Relaxed structures: SiO2

The amount of Pt in SiO2 was varied, by putting it in place of one Si atom (site 1 of 2) in cells of 48 and 24 atoms. In each cell the atoms and the lattice relaxed.

Pt substituting for Si (site 1 of 2) in SiO2 (P212121), 6.25% Pt, spin-polarized, relaxed in r2SCAN:
48
Lattice="-7.2503 0.0006 -7.2012 -7.2713 -0.0006 7.2222 7.2609 6.618 -0.0112" pbc="T T T"
O -7.749 0.776 -4.862
O -2.557 2.342 -4.535
O 1.266 5.655 -4.11
O -4.676 3.894 -3.988
Si 0.003 6.527 -3.604
Si -3.542 2.905 -3.381
O -1.265 5.663 -3.097
O -4.328 1.7 -2.654
O -6.761 0.775 -2.326
O -2.652 3.647 -2.257
Si -2.035 5.066 -1.808
Si -5.511 1.469 -1.576
O -3.267 5.996 -1.297
O -8.192 4.344 -1.168
O 3.853 5.309 -1.248
O -6.046 2.858 -0.968
O 0.552 2.889 -1.048
O -0.99 4.912 -0.582
O -4.933 0.581 -0.348
O -12.135 1.26 -0.219
Si -7.108 3.738 -0.14
Si -10.896 0.263 0.018
Si 3.632 6.307 -0.007
Si -0.151 3.74 0.147
O -9.656 1.261 0.251
O -2.322 0.579 0.358
O -6.274 4.911 0.595
O -1.209 2.855 0.976
O -7.811 2.882 1.051
O 0.933 4.347 1.175
O 3.411 5.309 1.234
O -4.003 6.002 1.316
Si -8.857 1.763 1.542
Si -1.746 1.468 1.586
Si -5.231 5.065 1.822
O -8.126 0.363 2
Si 2.107 4.973 2.104
O -4.609 3.648 2.268
O -2.932 1.701 2.66
O 1.688 6.432 2.702
Si -3.716 2.905 3.39
Pt -0.005 6.591 3.601
O -2.581 3.896 3.994
O -4.697 2.342 4.547
O -1.692 6.433 4.512
Si -2.115 4.973 5.105
O -6.408 0.367 5.226
Si -5.676 1.764 5.687

Pt substituting for Si (site 1 of 2) in SiO2 (P212121), 6.25% Pt, spin-polarized, relaxed in PBEsol:
48
Lattice="-7.287 0.0001 -7.2526 -7.3084 0.0004 7.274 7.2976 6.6839 -0.0107" pbc="T T T"
O -7.79 0.816 -4.895
O -2.627 2.365 -4.61
O 1.28 5.76 -4.139
O -4.72 3.963 -4.032
Si 0.006 6.63 -3.633
Si -3.58 2.964 -3.438
O -1.264 5.755 -3.127
O -4.358 1.764 -2.679
O -6.796 0.816 -2.349
O -2.64 3.698 -2.34
Si -2.023 5.109 -1.848
Si -5.538 1.507 -1.595
O -3.269 6.016 -1.308
O 3.887 5.386 -1.245
O 0.571 2.864 -1.051
O -8.238 4.374 -1.141
O -6.08 2.888 -0.956
O -0.963 4.923 -0.632
O -4.954 0.604 -0.374
O -12.191 1.216 -0.22
Si -7.158 3.747 -0.112
Si -10.944 0.213 0.014
Si 3.647 6.393 -0.005
Si -0.141 3.746 0.125
O -9.699 1.216 0.251
O -2.347 0.605 0.384
O -6.333 4.923 0.642
O -1.221 2.889 0.967
O -7.868 2.866 1.065
O 0.938 4.373 1.155
O 3.409 5.386 1.235
O -4.024 6.013 1.313
Si -1.762 1.508 1.605
Si -8.931 1.753 1.557
Si -5.271 5.11 1.856
O -8.219 0.352 2.061
Si 2.092 5.036 2.095
O -4.657 3.698 2.35
O -2.94 1.763 2.692
O 1.652 6.506 2.672
Si -3.719 2.964 3.449
Pt -0.006 6.658 3.633
O -2.578 3.963 4.045
O -4.673 2.366 4.62
O -1.664 6.506 4.594
O -6.388 0.351 5.226
Si -2.104 5.036 5.17
Si -5.675 1.752 5.728

Pt substituting for Si (site 1 of 2) in SiO2 (P212121), 6.25% Pt, spin-polarized, relaxed in HSE06:
48
Lattice="-7.3127 0.0219 -7.2892 -7.3221 -0.0102 7.2986 7.3122 6.7866 -0.0195" pbc="T T T"
O -7.916 0.834 -4.872
O -2.545 2.363 -4.563
O -4.678 3.927 -4.206
O 1.223 5.901 -4.242
Si -0.012 6.762 -3.666
Si -3.554 3.017 -3.481
O -1.216 5.87 -3.073
O -4.34 1.87 -2.667
O -6.755 0.865 -2.431
O -2.683 3.85 -2.415
Si -2.023 5.203 -1.848
Si -5.541 1.561 -1.633
O 3.931 5.53 -1.251
O -3.225 6.14 -1.296
O -8.292 4.389 -1.114
O -6.135 2.903 -0.977
O 0.635 2.953 -1.031
O -1.006 4.915 -0.628
O -4.962 0.638 -0.434
O -12.186 1.267 -0.33
Si -7.19 3.763 -0.117
Si -10.986 0.254 -0.013
Si 3.627 6.526 -0.03
Si -0.142 3.778 0.123
O -9.764 1.25 0.303
O -2.415 0.631 0.434
O -6.354 4.92 0.63
O -1.175 2.862 0.948
O -7.894 2.877 1.047
O 0.881 4.452 1.179
O 3.323 5.511 1.175
O -4.121 6.158 1.244
Si -1.798 1.543 1.62
Si -8.935 1.765 1.562
Si -5.308 5.217 1.824
O -8.185 0.378 2.017
Si 2.092 5.04 2.075
O -4.631 3.87 2.383
O -2.979 1.892 2.663
O 1.705 6.42 2.86
Si -3.746 3.061 3.46
Pt -0.009 6.759 3.593
O -2.602 3.997 4.125
O -4.735 2.439 4.574
O -1.563 6.473 4.638
O -6.468 0.458 5.229
Si -2.096 5.06 5.23
Si -5.693 1.802 5.705

Pt substituting for Si (site 1 of 2) in SiO2 (P212121), 12.5% Pt, spin-polarized, relaxed in r2SCAN:
24
Lattice="-7.441 0.0001 0.0199 0.0199 0.0003 -7.4473 -0.0001 -6.275 -0.0002" pbc="T T T"
O -2.423 -5.372 -7.247
O -6.332 -1.918 -6.599
O -0.75 -3.646 -6.306
O -3.882 -1.01 -6.155
Si -1.785 -4.803 -5.885
Si -5.277 -1.439 -5.458
O -0.977 -6.096 -5.283
O -2.934 -4.342 -4.849
O -5.809 -0.086 -4.741
O -4.892 -2.612 -4.412
Si -3.711 -3.478 -3.714
Pt 0.01 -0.058 -3.724
O -2.529 -2.612 -3.015
O -1.612 -0.086 -2.686
O -4.487 -4.342 -2.579
O -6.445 -6.096 -2.145
Si -2.144 -1.439 -1.97
Si -5.636 -4.803 -1.543
O -3.54 -1.01 -1.273
O -6.671 -3.646 -1.122
O -1.089 -1.918 -0.828
O -4.998 -5.373 -0.181
Si 0 -2.78 0
Si -3.721 -0.06 0.01

Pt substituting for Si (site 1 of 2) in SiO2 (P212121), 12.5% Pt, spin-polarized, relaxed in PBEsol:
24
Lattice="-7.4714 0.0001 0.0145 0.0145 0.0003 -7.476 -0.0001 -6.3334 -0.0003" pbc="T T T"
O -2.439 -5.435 -7.266
O -6.372 -1.956 -6.626
O -0.763 -3.694 -6.332
O -3.916 -1.023 -6.182
Si -1.807 -4.849 -5.899
Si -5.321 -1.451 -5.483
O -1.006 -6.146 -5.279
O -2.961 -4.362 -4.87
O -5.861 -0.082 -4.787
O -4.923 -2.618 -4.422
Si -3.728 -3.483 -3.731
Pt 0.007 -0.049 -3.738
O -2.533 -2.618 -3.04
O -1.597 -0.082 -2.675
O -4.496 -4.362 -2.592
O -6.451 -6.146 -2.183
Si -2.136 -1.452 -1.978
Si -5.65 -4.849 -1.563
O -3.541 -1.024 -1.28
O -6.694 -3.694 -1.13
O -1.085 -1.956 -0.835
O -5.018 -5.436 -0.196
Si 0 -2.828 0
Si -3.736 -0.069 0.007

Pt substituting for Si (site 1 of 2) in SiO2 (P212121), 12.5% Pt, spin-polarized, relaxed in HSE06:
24
Lattice="-7.492 0.0001 0.0215 0.0215 0.0003 -7.4984 -0.0001 -6.3641 -0.0002" pbc="T T T"
O -2.465 -5.454 -7.228
O -6.389 -2.019 -6.643
O -0.753 -3.746 -6.358
O -3.971 -1.007 -6.225
Si -1.814 -4.86 -5.888
Si -5.347 -1.47 -5.523
O -1.046 -6.156 -5.241
O -2.941 -4.331 -4.86
O -5.927 -0.124 -4.836
O -4.908 -2.603 -4.454
Si -3.735 -3.464 -3.739
Pt 0.011 -0.061 -3.749
O -2.563 -2.603 -3.024
O -4.53 -4.331 -2.618
O -1.543 -0.125 -2.641
O -6.424 -6.156 -2.237
Si -2.123 -1.47 -1.954
Si -5.656 -4.86 -1.59
O -3.499 -1.007 -1.252
O -6.717 -3.746 -1.119
O -1.082 -2.019 -0.834
O -5.006 -5.454 -0.25
Si 0 -2.884 0
Si -3.746 -0.053 0.011
